Relaxed structures from a DFT study of P on Mg's site in MgF2 (P42/mnm)

They can include metastable forms and reference structures, such as a clean host or a free molecule. Learned potentials proposed many of the starting structures, and made any amorphous part.

A periodic cell (F128Mg63P, charge -1), relaxed in r2SCAN:
192
Lattice="-9.2388 -9.2388 0 9.2388 -9.2388 0 0 -9.2388 12.1788" pbc="T T T"
F 3.284 -15.194 0.013
Mg 0.02 -13.882 0.008
Mg 4.666 -13.811 0.002
F -3.214 -12.466 -0.001
F 1.41 -12.459 0.009
F -6.011 -10.659 0.006
F -1.397 -10.633 0
Mg 4.632 -9.266 0.038
Mg -4.649 -9.226 0.004
F 1.398 -7.841 0.003
F 5.957 -7.786 0.033
F -1.396 -6.017 0.009
F 3.215 -6.016 0.001
Mg 4.628 -4.631 0.005
F 7.303 -9.888 0.638
Mg 2.264 -16.203 1.506
F -3.722 -14.758 1.531
F -5.519 -12.96 1.515
F -0.906 -12.934 1.509
F 3.755 -12.901 1.535
Mg -6.917 -11.573 1.546
Mg -2.312 -11.549 1.515
Mg 2.321 -11.537 1.53
F -3.696 -10.143 1.513
F 0.907 -10.147 1.514
F -5.5 -8.316 1.54
F -0.908 -8.319 1.516
F 3.679 -8.313 1.529
Mg -2.316 -6.924 1.521
Mg 2.296 -6.911 1.523
F -3.675 -5.487 1.528
F 0.876 -5.524 1.512
F -0.924 -3.634 1.513
Mg -2.304 -16.13 1.564
F 0.909 -14.743 1.554
F 5.245 -10.303 1.648
Mg 6.808 -11.537 1.652
F -0.857 -17.256 1.87
F -8.333 -10.413 1.9
Mg -0.007 -18.46 3.035
F 3.214 -15.259 3.039
Mg -0.015 -13.855 3.049
F -3.22 -12.458 3.04
F 1.396 -12.465 3.043
F -1.399 -10.632 3.027
Mg -4.616 -9.241 3.045
Mg 0.001 -9.238 3.03
F -3.211 -7.835 3.045
F 1.39 -7.832 3.045
F -1.409 -5.999 3.042
Mg -0.014 -4.592 3.043
F -3.294 -17.063 3.068
F 1.481 -17.122 3.097
F -1.52 -15.104 3.121
Mg -4.627 -13.856 3.06
Mg 4.595 -13.881 3.055
F -7.737 -12.606 3.099
F 6.004 -12.51 3.138
F -5.944 -10.688 3.077
F 3.125 -10.601 3.098
F 7.74 -10.611 3.14
Mg 4.541 -9.215 3.094
F 3.198 -6.009 3.051
Mg -2.305 -11.548 4.543
F -0.91 -8.313 4.542
F 0.899 -19.409 4.627
F -0.916 -17.556 4.631
F 3.743 -17.561 4.583
Mg -2.323 -16.181 4.565
Mg 2.319 -16.179 4.569
F -3.75 -14.791 4.589
F 0.905 -14.78 4.566
F 5.513 -14.789 4.58
F 3.696 -12.961 4.58
F -5.517 -12.945 4.593
F -0.881 -12.911 4.582
F 8.324 -12.932 4.582
Mg 2.284 -11.567 4.583
Mg -6.938 -11.547 4.563
Mg 6.908 -11.535 4.628
F 0.888 -10.158 4.554
F 5.476 -10.155 4.603
F -3.686 -10.141 4.568
F 3.67 -8.313 4.614
Mg -2.312 -6.923 4.568
Mg 2.287 -6.909 4.575
F 0.866 -5.551 4.575
Mg -0.008 -9.233 6.048
Mg -0.007 -23.088 6.092
F -1.407 -19.882 6.136
Mg 0.004 -18.482 6.099
F -3.24 -17.08 6.103
F 1.42 -17.092 6.106
F -1.416 -15.257 6.093
F 3.227 -15.271 6.098
F -6.04 -15.245 6.101
F 7.824 -15.244 6.095
Mg -4.626 -13.867 6.098
Mg -0.001 -13.881 6.081
Mg 4.618 -13.872 6.094
F -7.833 -12.469 6.104
F -3.216 -12.478 6.054
F 1.405 -12.487 6.098
F 6.012 -12.472 6.125
F 3.219 -10.657 6.091
F -6.012 -10.641 6.094
F -1.409 -10.63 6.054
Mg -4.611 -9.246 6.09
Mg 4.598 -9.237 6.115
F -3.208 -7.843 6.097
F 1.385 -7.826 6.088
Mg -2.317 -11.58 7.549
F 0.944 -10.147 7.514
F -0.923 -22.201 7.632
Mg -2.312 -20.79 7.638
Mg 2.317 -20.785 7.61
F -3.693 -19.379 7.615
F 0.914 -19.392 7.63
F -5.546 -17.572 7.633
F -0.906 -17.573 7.624
F 3.728 -17.576 7.624
Mg -6.936 -16.153 7.618
Mg -2.311 -16.178 7.608
Mg 2.325 -16.188 7.616
Mg 6.931 -16.168 7.619
F -8.337 -14.754 7.608
F -3.708 -14.771 7.618
F 0.917 -14.805 7.594
F 5.539 -14.776 7.625
F -0.905 -12.98 7.596
F 3.715 -12.975 7.606
F -5.519 -12.943 7.619
Mg 2.319 -11.567 7.611
F -3.719 -10.169 7.599
F -0.905 -8.31 7.563
F -1.378 -10.634 8.944
Mg 0.038 -9.241 9.016
Mg 0.004 -23.103 9.145
F -3.217 -21.705 9.147
F 1.401 -21.694 9.129
F -1.399 -19.878 9.15
F 3.222 -19.879 9.139
Mg -4.604 -18.488 9.142
Mg 0.001 -18.479 9.139
Mg 4.635 -18.499 9.144
F -3.213 -17.08 9.137
F 1.413 -17.091 9.142
F 6.024 -17.085 9.139
F -7.886 -17.01 9.11
F -1.382 -15.29 9.12
F 3.228 -15.271 9.138
F -6.007 -15.247 9.135
Mg -4.607 -13.851 9.139
Mg 0.027 -13.9 9.113
Mg 4.62 -13.864 9.135
F -3.205 -12.456 9.101
F 1.45 -12.532 9.109
F 3.325 -10.715 9.088
F 7.865 -15.314 9.173
F 1.093 -10.172 10.282
F 0.939 -23.964 10.645
F 8.191 -17.821 10.639
F -5.501 -17.56 10.628
F 5.53 -14.777 10.65
F -0.927 -13.042 10.6
Mg 2.36 -11.561 10.635
Mg -2.205 -11.536 10.56
F -0.905 -22.186 10.662
F 3.745 -22.154 10.656
Mg -2.306 -20.791 10.668
Mg 2.305 -20.796 10.656
F -3.698 -19.388 10.674
F 0.908 -19.391 10.656
F 5.562 -19.391 10.659
F -0.904 -17.563 10.661
F 3.724 -17.585 10.668
Mg -6.914 -16.157 10.678
Mg -2.303 -16.162 10.656
Mg 2.326 -16.185 10.664
Mg 6.906 -16.19 10.693
F 0.92 -14.798 10.66
F -3.671 -14.734 10.657
F 3.731 -12.966 10.662
P -0.509 -9.968 11.836
F -7.746 -16.966 12.148
F 1.402 -12.457 12.147
F -1.414 -24.487 12.156
F 3.194 -19.865 12.159
Mg 0.002 -18.478 12.176
F -3.217 -17.073 12.175
Mg -0.009 -13.842 12.164
F -3.134 -12.377 12.172

A periodic cell (F128Mg63P, charge -2, atomic moments summing to 0.5 μB), relaxed in r2SCAN:
192
Lattice="-9.2388 -9.2388 0 9.2388 -9.2388 0 0 -9.2388 12.1788" pbc="T T T"
F 3.181 -15.27 0.016
F -1.549 -15.133 0.018
Mg 4.589 -13.864 0.003
F -3.218 -12.459 0.001
F 1.374 -12.434 0.023
F -5.991 -10.675 0.002
Mg 4.634 -9.252 0
Mg -4.654 -9.219 0.011
Mg -0.009 -9.234 0.001
F 1.384 -7.838 0.004
F 5.933 -7.783 0.013
F -1.414 -6.021 0.005
F 3.211 -6.019 0.004
Mg 4.633 -4.633 0.001
F 1.452 -3.297 0.01
F -1.476 -1.487 0.012
P -8.226 -8.579 0.141
Mg -2.364 -16.14 1.537
F -3.755 -14.756 1.549
F -5.507 -12.964 1.526
F 3.685 -12.957 1.533
F -0.876 -12.943 1.504
Mg -6.906 -11.598 1.531
Mg -2.29 -11.572 1.515
Mg 2.299 -11.546 1.526
Mg 6.952 -11.511 1.504
F -3.677 -10.161 1.515
F 0.904 -10.138 1.526
F -0.917 -8.329 1.525
F 3.667 -8.343 1.519
Mg -2.324 -6.932 1.528
Mg 2.3 -6.926 1.522
F 0.886 -5.554 1.517
F -3.731 -5.548 1.528
F -0.924 -3.742 1.547
Mg 2.316 -16.241 1.619
F 0.942 -14.75 1.568
F 5.485 -10.152 1.55
F -5.387 -8.288 1.605
F -1.102 -17.474 1.826
F -8.234 -10.318 1.835
Mg -0.018 -18.463 3.01
Mg -0.001 -13.857 3.043
Mg 4.621 -13.851 3.042
F 6.008 -12.458 3.04
F -1.396 -10.645 3.043
Mg -0.006 -9.24 3.05
Mg 4.596 -9.227 3.048
F 1.384 -7.837 3.043
Mg -0.002 -4.624 3.042
F -3.354 -16.994 3.093
F 3.238 -15.252 3.094
F -1.472 -15.159 3.082
Mg -4.63 -13.852 3.068
F -7.766 -12.571 3.082
F -3.211 -12.461 3.051
F 1.392 -12.443 3.059
F -5.921 -10.699 3.071
F 7.816 -10.653 3.084
F 3.203 -10.635 3.055
Mg -4.57 -9.267 3.071
F -3.173 -7.859 3.075
F -1.401 -6.025 3.05
F 3.201 -6.016 3.052
F 1.411 -17.075 3.219
Mg -6.94 -11.532 4.546
F 0.896 -19.397 4.604
F -0.944 -17.559 4.607
F 3.749 -17.559 4.586
Mg -2.325 -16.163 4.556
Mg 2.334 -16.152 4.62
F -3.729 -14.752 4.594
F 5.541 -14.761 4.566
F 0.921 -14.747 4.584
F -5.53 -12.942 4.59
F -0.895 -12.932 4.577
F 3.711 -12.945 4.566
F 8.323 -12.949 4.562
Mg -2.299 -11.559 4.571
Mg 2.304 -11.55 4.581
Mg 6.923 -11.536 4.558
F -3.672 -10.147 4.596
F 0.905 -10.147 4.566
F 5.511 -10.138 4.571
F -0.907 -8.331 4.57
F 3.666 -8.343 4.58
Mg -2.298 -6.924 4.586
Mg 2.296 -6.928 4.564
F 0.889 -5.549 4.572
Mg 0.002 -23.079 6.073
F 1.406 -21.682 6.082
F -1.414 -19.863 6.094
Mg -0.012 -18.458 6.074
Mg 4.634 -18.465 6.1
F -3.249 -17.059 6.093
F 1.402 -17.068 6.114
F 6.024 -17.06 6.101
F -6.029 -15.253 6.082
F -1.415 -15.248 6.084
F 3.237 -15.25 6.124
F 7.844 -15.243 6.093
Mg -4.635 -13.851 6.1
Mg 0 -13.861 6.091
Mg 4.633 -13.847 6.082
F -3.226 -12.462 6.086
F 1.409 -12.471 6.097
F 6.014 -12.437 6.074
F -1.405 -10.65 6.082
F -6.006 -10.626 6.067
F 3.227 -10.65 6.092
Mg -0.007 -9.244 6.103
Mg 4.606 -9.234 6.09
F 1.385 -7.827 6.07
F -0.929 -22.151 7.565
Mg -2.326 -20.766 7.602
Mg 2.32 -20.735 7.585
F -3.696 -19.359 7.604
F 0.913 -19.34 7.591
F -5.546 -17.574 7.601
F -0.924 -17.561 7.615
F 3.673 -17.587 7.601
Mg -6.952 -16.168 7.591
Mg -2.318 -16.16 7.603
Mg 2.304 -16.172 7.628
Mg 6.952 -16.159 7.642
F 0.874 -14.822 7.594
F -8.326 -14.728 7.588
F -3.701 -14.745 7.606
F 5.556 -14.733 7.59
F -0.911 -12.968 7.606
F -5.536 -12.924 7.612
F 3.743 -12.937 7.582
Mg -2.324 -11.564 7.607
Mg 2.302 -11.546 7.638
F -3.728 -10.151 7.606
F 0.925 -10.147 7.552
F -0.912 -8.318 7.574
Mg -0.013 -23.006 9.085
F -3.217 -21.683 9.127
F 1.332 -21.549 9.056
F -1.401 -19.873 9.132
F 3.217 -19.861 9.135
Mg -4.63 -18.471 9.134
Mg -0.004 -18.474 9.129
Mg 4.617 -18.46 9.136
F -3.22 -17.075 9.124
F 1.39 -17.077 9.147
F -7.842 -17.038 9.098
F 5.866 -16.957 9.076
F -5.964 -15.26 9.057
F -1.409 -15.266 9.132
F 3.214 -15.26 9.133
F 7.83 -15.172 9.13
Mg 0.009 -13.874 9.131
Mg 4.619 -13.855 9.115
Mg -4.612 -13.838 9.133
F 1.548 -12.68 9.063
F -3.229 -12.462 9.142
F -1.45 -10.668 9.055
F 3.32 -10.706 9.116
Mg -0.028 -9.26 9.201
F 0.913 -10.527 10.187
F 8.019 -17.597 10.327
F 1.173 -23.623 10.468
F 3.678 -22.199 10.641
Mg 2.284 -20.798 10.648
F 5.496 -19.385 10.636
F -5.505 -17.513 10.63
Mg -6.932 -16.059 10.588
F 5.508 -14.755 10.638
F -0.92 -12.986 10.627
Mg 2.325 -11.615 10.642
F -0.911 -22.17 10.657
Mg -2.316 -20.788 10.661
F -3.702 -19.367 10.667
F 0.902 -19.371 10.661
F -0.92 -17.565 10.653
F 3.677 -17.577 10.667
Mg -2.324 -16.162 10.657
Mg 2.306 -16.166 10.665
Mg 6.897 -16.159 10.66
F -3.74 -14.785 10.656
F 0.882 -14.806 10.671
F 3.744 -12.964 10.664
Mg -2.26 -11.491 10.667
F 0.558 -25.5 11.571
Mg 0.054 -23.192 12.135
F 5.971 -21.73 12.173
F -1.399 -19.871 12.175
F 3.207 -19.881 12.175
F -3.213 -17.086 12.176
Mg -0.024 -13.832 12.177

A periodic cell (F128Mg63P, charge -2, atomic moments summing to 0.5 μB), relaxed in r2SCAN:
192
Lattice="-9.2388 -9.2388 0 9.2388 -9.2388 0 0 -9.2388 12.1788" pbc="T T T"
F -1.449 -15.176 0.013
Mg 0.027 -13.881 0.003
Mg 4.639 -13.84 0.006
F -3.209 -12.462 0.006
F 6.043 -12.43 0.018
F -5.937 -10.696 0.013
F -1.386 -10.637 0.006
F 3.206 -10.63 0.028
Mg -4.635 -9.225 0.001
Mg 0.009 -9.243 0.003
F -7.74 -7.779 0.015
F -3.206 -7.834 0.005
F 1.402 -7.85 -0.001
F 5.913 -7.708 0.015
F -1.384 -6.04 -0.001
F 3.226 -6.026 0.002
Mg -0.012 -4.597 0.012
Mg 4.637 -4.639 0.004
F 1.443 -3.257 0.005
P -0.648 -1.022 0.163
Mg 2.284 -16.202 1.506
Mg -2.327 -16.121 1.538
F -3.719 -14.736 1.548
F -5.504 -12.979 1.531
F -0.882 -12.914 1.52
F 3.73 -12.936 1.537
Mg -6.871 -11.582 1.534
Mg -2.301 -11.549 1.522
Mg 2.321 -11.55 1.528
F 0.911 -10.155 1.53
F -3.675 -10.139 1.519
F 3.714 -8.367 1.506
F -5.488 -8.326 1.548
F -0.9 -8.338 1.527
Mg 2.341 -6.958 1.516
Mg -2.294 -6.931 1.532
F 0.933 -5.569 1.518
F -3.675 -5.521 1.53
F 0.924 -14.736 1.553
Mg 7.013 -11.566 1.623
F 5.524 -10.192 1.572
F -0.946 -3.868 1.606
F -0.984 -17.371 1.838
F -8.151 -10.25 1.836
Mg -0.006 -18.468 3.018
F 3.231 -15.257 3.043
Mg 4.626 -13.872 3.043
Mg 0.001 -13.845 3.048
F -1.391 -10.635 3.045
Mg -4.606 -9.249 3.042
Mg 4.628 -9.246 3.041
F 1.415 -7.854 3.045
F 1.427 -17.068 3.088
F -3.307 -17.015 3.085
F -1.48 -15.123 3.096
Mg -4.615 -13.859 3.069
F -7.775 -12.565 3.074
F -3.212 -12.452 3.052
F 1.412 -12.453 3.059
F 6.023 -12.485 3.096
F -5.901 -10.722 3.086
F 3.215 -10.641 3.064
Mg 0.011 -9.244 3.052
F -3.205 -7.85 3.054
F -1.37 -6.079 3.079
F 3.229 -6.035 3.054
Mg 0.035 -4.68 3.071
F 7.845 -10.657 3.225
Mg -6.939 -11.549 4.55
F 0.929 -19.382 4.61
F 3.721 -17.573 4.565
F -0.908 -17.541 4.616
Mg -2.304 -16.16 4.557
Mg 2.307 -16.173 4.558
F -3.719 -14.759 4.598
F 0.909 -14.76 4.573
F 5.533 -14.79 4.569
F -5.526 -12.958 4.593
F 3.719 -12.958 4.567
F 8.326 -13.001 4.588
F -0.882 -12.911 4.582
Mg 2.321 -11.552 4.586
Mg 6.922 -11.581 4.621
Mg -2.3 -11.546 4.564
F 0.919 -10.155 4.568
F 5.515 -10.169 4.587
F -3.683 -10.141 4.572
F 3.702 -8.351 4.578
F -0.9 -8.343 4.571
Mg -2.306 -6.953 4.587
Mg 2.326 -6.949 4.571
F 0.915 -5.576 4.598
F -1.402 -19.891 6.118
Mg -4.607 -18.485 6.093
Mg -0.011 -18.478 6.079
F -3.219 -17.071 6.086
F 1.395 -17.074 6.096
F -6.007 -15.262 6.087
F 3.207 -15.261 6.076
F 7.83 -15.272 6.104
F -1.41 -15.236 6.097
Mg -4.618 -13.854 6.103
Mg 0.006 -13.854 6.09
Mg 4.617 -13.88 6.083
F -7.844 -12.484 6.069
F -3.214 -12.46 6.081
F 1.42 -12.476 6.094
F 6.021 -12.485 6.127
F -6.025 -10.655 6.083
F 3.241 -10.654 6.1
F -1.404 -10.633 6.072
Mg -4.629 -9.252 6.074
Mg 0.012 -9.241 6.102
F -3.227 -7.855 6.094
F 1.419 -7.843 6.083
Mg -0.005 -4.643 6.102
F -0.88 -22.161 7.605
Mg -2.295 -20.791 7.632
Mg 2.266 -20.81 7.584
F -3.647 -19.361 7.596
F 0.871 -19.404 7.594
F -5.504 -17.577 7.607
F -0.905 -17.563 7.62
F 3.681 -17.556 7.563
Mg -6.906 -16.162 7.61
Mg -2.306 -16.171 7.606
Mg 2.295 -16.158 7.604
Mg 6.925 -16.198 7.642
F -8.318 -14.758 7.607
F -3.722 -14.789 7.608
F 0.888 -14.789 7.607
F 5.501 -14.8 7.592
F -5.545 -12.954 7.615
F 3.705 -12.99 7.582
F -0.894 -12.941 7.603
Mg -2.302 -11.535 7.592
Mg 2.314 -11.548 7.639
F -3.743 -10.161 7.589
F 0.915 -10.17 7.551
F -0.914 -8.337 7.575
Mg -0.004 -23.104 9.142
F -3.21 -21.698 9.136
F 1.4 -21.707 9.136
F 3.077 -19.819 9.05
Mg -4.596 -18.494 9.133
Mg 0.01 -18.485 9.132
Mg 4.533 -18.471 9.087
F -3.201 -17.08 9.133
F 1.408 -17.088 9.133
F 5.938 -17.075 9.129
F -7.809 -17.029 9.055
F -6.005 -15.26 9.144
F -1.394 -15.264 9.124
F 3.212 -15.267 9.129
F 7.731 -15.116 9.076
Mg -4.629 -13.881 9.136
Mg 0.001 -13.855 9.14
Mg 4.62 -13.862 9.117
F 1.471 -12.561 9.118
F -3.208 -12.527 9.055
F 3.449 -10.795 9.063
F -1.432 -10.646 9.099
F -1.391 -19.878 9.15
Mg 0.023 -9.218 9.202
F 1.302 -10.148 10.185
F 8.355 -17.272 10.333
F 5.149 -19.659 10.467
F 0.919 -23.984 10.64
F 3.734 -22.168 10.643
Mg 2.339 -20.768 10.648
F -5.483 -17.57 10.629
F 5.52 -14.75 10.639
F -0.959 -12.979 10.633
Mg -2.418 -11.56 10.586
Mg 2.38 -11.568 10.646
F -0.889 -22.164 10.669
Mg -2.301 -20.794 10.669
F -3.664 -19.373 10.672
F 0.908 -19.391 10.663
F -0.899 -17.571 10.655
F 3.704 -17.572 10.661
Mg -6.977 -16.231 10.67
Mg -2.3 -16.169 10.656
Mg 2.316 -16.172 10.665
Mg 6.926 -16.137 10.659
F -3.678 -14.75 10.659
F 0.898 -14.785 10.667
F 3.734 -12.987 10.666
F 7.029 -19.07 11.572
Mg 4.725 -18.546 12.138
F 1.421 -21.696 12.174
F -5.97 -15.22 12.176

A periodic cell (F52Mg25P, charge -2, atomic moments summing to 0.5 μB), relaxed in r2SCAN:
78
Lattice="9.2388 0 -3.0447 0 4.6194 -9.1341 4.6194 9.2388 0" pbc="T T T"
P 9.122 5.655 -11.505
Mg 6.835 6.985 -10.685
F 10.19 8.354 -10.678
F 8.378 10.175 -10.638
Mg 11.605 11.586 -10.631
F 10.113 12.921 -10.631
F 7.628 5.268 -10.233
F 1.631 6.036 -9.339
Mg 9.29 4.566 -9.209
F 7.845 7.833 -9.175
Mg 9.281 9.218 -9.156
F 6.08 10.564 -9.174
Mg 4.587 4.642 -9.147
F 5.779 6.204 -9.056
F 3.232 7.861 -9.125
Mg 4.607 9.262 -9.118
F 10.65 10.624 -9.127
F 7.866 12.43 -9.111
F 10.73 5.979 -8.963
F 12.493 12.361 -9.036
F 5.563 3.748 -7.664
F 8.351 10.075 -7.653
F 12.971 10.098 -7.666
F 3.66 5.472 -7.584
F 8.358 5.55 -7.632
Mg 2.247 6.836 -7.594
Mg 6.936 6.92 -7.642
F 10.197 8.335 -7.61
F 5.565 8.353 -7.612
F 3.718 10.12 -7.588
Mg 6.973 11.444 -7.621
Mg 11.574 11.513 -7.577
F 5.553 12.533 -7.24
F 3.324 3.132 -6.099
F 7.799 3.324 -6.111
Mg 4.648 4.59 -6.116
Mg 9.264 4.642 -6.126
F 6.04 6.013 -6.11
F 10.679 6.026 -6.066
F 3.236 7.809 -6.121
F 7.866 7.829 -6.119
Mg 4.642 9.207 -6.091
Mg 9.252 9.245 -6.097
F 10.495 10.749 -6.138
F 6.177 10.428 -6.039
F 12.721 10.195 -5.064
Mg 2.331 2.291 -4.617
Mg 6.963 2.338 -4.561
F 5.529 3.722 -4.598
F 10.155 3.715 -4.585
F 3.776 5.538 -4.588
F 8.383 5.573 -4.618
Mg 6.961 6.926 -4.584
F 5.543 8.268 -4.587
F 10.184 8.339 -4.611
F 8.352 10.111 -4.552
F 0.944 3.692 -4.529
Mg 2.378 6.939 -4.532
Mg 11.616 6.967 -4.538
F 1.455 1.427 -3.092
F 5.95 1.474 -3.084
F 3.266 3.259 -3.124
F 7.621 3.516 -3.064
Mg 4.666 4.649 -3.072
Mg 9.233 4.646 -3.064
F 6.096 5.978 -3.075
F 3.293 7.772 -3.062
F 7.935 7.79 -3.09
Mg 9.3 9.211 -3.061
F 10.634 6.002 -3.042
F 12.397 7.763 -3.018
Mg 4.689 9.213 -3.017
F 5.662 8.276 -1.711
F 3.761 0.926 -1.592
Mg 2.403 2.383 -1.62
F 5.462 3.728 -1.521
F 3.717 5.51 -1.545
Mg 6.958 6.944 -1.528

A periodic cell (F52Mg25P, charge +3), relaxed in HSE06:
78
Lattice="9.2388 0 -3.0447 0 4.6194 -9.1341 4.6194 9.2388 0" pbc="T T T"
F 8.451 5.408 -11.016
Mg 6.783 7.068 -10.662
F 10.197 8.256 -10.681
F 10.181 12.943 -10.68
F 8.421 10.062 -10.627
Mg 11.446 11.464 -10.54
F 6.076 5.994 -9.187
F 10.61 5.973 -9.208
F 7.891 7.729 -9.187
F 7.854 12.437 -9.154
F 12.479 12.502 -9.192
Mg 4.659 4.611 -9.144
F 1.138 5.754 -9.135
F 3.166 7.794 -9.149
Mg 9.302 9.121 -9.111
Mg 4.579 9.274 -9.144
F 6.036 10.661 -9.147
Mg 9.238 4.616 -8.957
F 10.64 10.591 -9.047
F 5.419 13.07 -7.972
F 3.679 5.533 -7.673
F 5.516 8.339 -7.672
F 12.978 10.201 -7.66
F 5.535 3.706 -7.6
F 8.297 5.493 -7.552
Mg 6.924 6.932 -7.603
F 10.179 8.274 -7.573
F 8.397 10.048 -7.613
F 3.692 10.2 -7.645
Mg 7.094 11.414 -7.65
Mg 11.545 11.556 -7.565
Mg 2.429 6.999 -7.528
F 3.152 3.267 -6.167
Mg 4.652 9.274 -6.152
F 6.002 10.716 -6.176
Mg 4.589 4.662 -6.122
F 6 6.041 -6.095
F 10.623 5.974 -6.141
F 7.863 7.817 -6.083
Mg 9.274 9.196 -6.057
F 7.861 3.142 -6.003
Mg 9.21 4.584 -6.026
F 3.241 7.883 -6.038
F 10.712 10.591 -6.011
Mg 2.318 2.301 -4.614
F 5.466 3.809 -4.565
F 3.684 5.583 -4.604
Mg 2.312 6.929 -4.567
Mg 6.94 6.925 -4.575
Mg 11.434 6.859 -4.65
F 5.567 8.364 -4.626
F 8.328 10.151 -4.577
Mg 6.769 2.443 -4.528
F 0.885 3.657 -4.518
F 10.17 3.657 -4.533
F 8.347 5.519 -4.506
F 10.184 8.326 -4.506
F 8.445 0.79 -4.205
Mg 4.625 9.242 -3.222
F 3.223 3.266 -3.131
Mg 4.561 4.736 -3.067
F 1.385 1.356 -2.985
F 6.008 1.421 -3.025
F 7.828 3.196 -3.031
Mg 9.285 4.584 -3.034
F 5.972 6.128 -2.992
F 10.697 6.064 -3.028
F 3.254 7.884 -2.97
F 7.787 7.863 -2.991
F 12.717 8.1 -3.043
Mg 9.205 9.246 -3.034
Mg 2.417 2.394 -1.636
F 5.442 3.794 -1.551
F 3.682 0.914 -1.498
F 3.666 5.601 -1.497
Mg 7.081 6.788 -1.516
F 5.414 8.451 -1.166
P 4.62 9.234 -0.001

A periodic cell (F52Mg25P, charge +2, net moment 1 μB), relaxed in HSE06:
78
Lattice="9.2388 0 -3.0447 0 4.6194 -9.1341 4.6194 9.2388 0" pbc="T T T"
F 8.47 5.391 -11.005
Mg 6.798 7.056 -10.671
F 10.168 8.297 -10.677
F 10.183 12.948 -10.678
F 8.36 10.119 -10.647
Mg 11.494 11.499 -10.573
F 6.079 5.985 -9.198
F 10.601 6.021 -9.174
F 7.874 7.758 -9.197
F 7.831 12.465 -9.154
Mg 4.646 4.601 -9.142
F 1.217 5.84 -9.137
F 3.166 7.8 -9.147
Mg 9.252 9.194 -9.126
Mg 4.583 9.267 -9.147
F 10.642 10.61 -9.084
F 6.002 10.669 -9.149
F 12.459 12.485 -9.147
P 4.641 13.837 -9.136
Mg 9.307 4.549 -9.003
F 3.687 5.537 -7.661
F 5.522 8.318 -7.678
F 0.896 3.722 -7.568
F 5.536 3.699 -7.602
F 8.333 5.479 -7.602
Mg 6.943 6.912 -7.624
Mg 2.372 6.975 -7.555
Mg 11.532 6.95 -7.621
F 10.152 8.316 -7.605
F 8.348 10.114 -7.619
F 3.701 10.181 -7.634
F 12.988 10.156 -7.628
Mg 6.988 11.505 -7.634
Mg 11.558 11.537 -7.579
F 3.205 3.235 -6.117
Mg 4.591 4.653 -6.119
F 6.026 6.009 -6.119
F 10.627 5.999 -6.123
F 7.87 7.81 -6.11
F 3.228 7.872 -6.073
Mg 4.651 9.249 -6.145
Mg 9.251 9.223 -6.084
F 6.03 10.65 -6.121
F 7.869 3.147 -6.017
Mg 9.235 4.588 -6.048
F 10.705 10.601 -6.025
F 5.573 8.312 -4.657
Mg 2.336 2.289 -4.595
F 5.471 3.783 -4.567
F 3.678 5.581 -4.605
Mg 6.957 6.904 -4.596
Mg 11.48 6.9 -4.636
F 8.347 10.145 -4.569
Mg 6.795 2.43 -4.543
F 0.923 3.658 -4.497
F 10.164 3.671 -4.528
F 8.354 5.507 -4.543
F 10.184 8.338 -4.54
F 8.469 0.774 -4.221
Mg 4.696 9.171 -3.193
F 3.23 3.247 -3.092
Mg 4.561 4.716 -3.072
F 6.01 6.05 -3.053
F 7.841 7.828 -3.05
F 1.393 1.382 -3.026
F 6.031 1.408 -3.036
F 7.833 3.198 -3.039
Mg 9.266 4.623 -3.033
F 10.694 6.069 -3.037
F 3.217 7.885 -3.024
F 12.626 8.027 -3.042
Mg 9.222 9.231 -3.043
Mg 2.378 2.354 -1.607
F 5.448 3.775 -1.551
F 5.522 8.342 -1.588
F 3.7 0.911 -1.513
F 3.674 5.589 -1.512
Mg 6.976 6.886 -1.537

A periodic cell (F52Mg25P, charge +1), relaxed in HSE06:
78
Lattice="9.2388 0 -3.0447 0 4.6194 -9.1341 4.6194 9.2388 0" pbc="T T T"
F 8.454 5.417 -10.975
Mg 6.827 7.025 -10.673
F 10.164 8.335 -10.665
F 10.142 12.945 -10.655
F 8.339 10.119 -10.643
Mg 11.516 11.541 -10.619
F 6.071 5.982 -9.191
F 7.877 7.761 -9.19
Mg 4.594 9.279 -9.152
Mg 4.618 4.602 -9.136
F 1.272 6.059 -9.138
F 10.587 6.054 -9.148
F 3.2 7.832 -9.143
Mg 9.251 9.218 -9.132
F 10.646 10.631 -9.112
F 6.007 10.666 -9.144
F 7.821 12.463 -9.144
F 12.436 12.505 -9.131
P 4.661 13.829 -9.14
Mg 9.307 4.556 -8.992
F 5.528 8.317 -7.682
F 5.532 3.705 -7.603
F 3.685 5.534 -7.641
F 8.331 5.491 -7.59
Mg 6.937 6.913 -7.628
Mg 2.331 6.963 -7.589
Mg 11.533 6.957 -7.62
F 10.147 8.335 -7.61
F 8.344 10.124 -7.624
F 3.711 10.188 -7.632
F 12.978 10.159 -7.649
Mg 6.965 11.521 -7.606
Mg 11.554 11.544 -7.598
F 0.992 3.64 -7.309
Mg 4.643 9.241 -6.155
F 3.278 3.18 -6.073
Mg 4.596 4.639 -6.108
F 6.025 6.001 -6.125
F 10.633 6.023 -6.105
F 7.859 7.813 -6.118
F 3.219 7.862 -6.095
Mg 9.236 9.232 -6.087
F 6.074 10.581 -6.078
F 7.871 3.152 -6.033
Mg 9.247 4.603 -6.046
F 10.698 10.607 -6.043
F 5.551 8.286 -4.685
Mg 2.337 2.289 -4.574
F 5.49 3.753 -4.567
F 8.34 5.498 -4.561
F 3.682 5.566 -4.595
Mg 6.951 6.899 -4.596
Mg 11.508 6.937 -4.602
F 10.156 8.342 -4.567
F 8.346 10.137 -4.552
Mg 6.831 2.396 -4.548
F 0.938 3.677 -4.469
F 10.167 3.709 -4.536
F 8.448 0.802 -4.256
Mg 4.692 9.176 -3.209
F 3.233 3.232 -3.058
Mg 4.575 4.686 -3.066
F 6.055 5.97 -3.085
F 7.899 7.779 -3.084
F 1.374 1.41 -3.037
F 6.028 1.403 -3.038
F 7.833 3.202 -3.042
Mg 9.253 4.632 -3.033
F 10.66 6.046 -3.043
F 3.192 7.903 -3.049
F 12.395 7.974 -3.04
Mg 9.226 9.219 -3.041
F 5.609 8.257 -1.845
Mg 2.34 2.339 -1.563
Mg 6.957 6.899 -1.552
F 3.694 0.908 -1.517
F 5.473 3.756 -1.541
F 3.691 5.588 -1.526
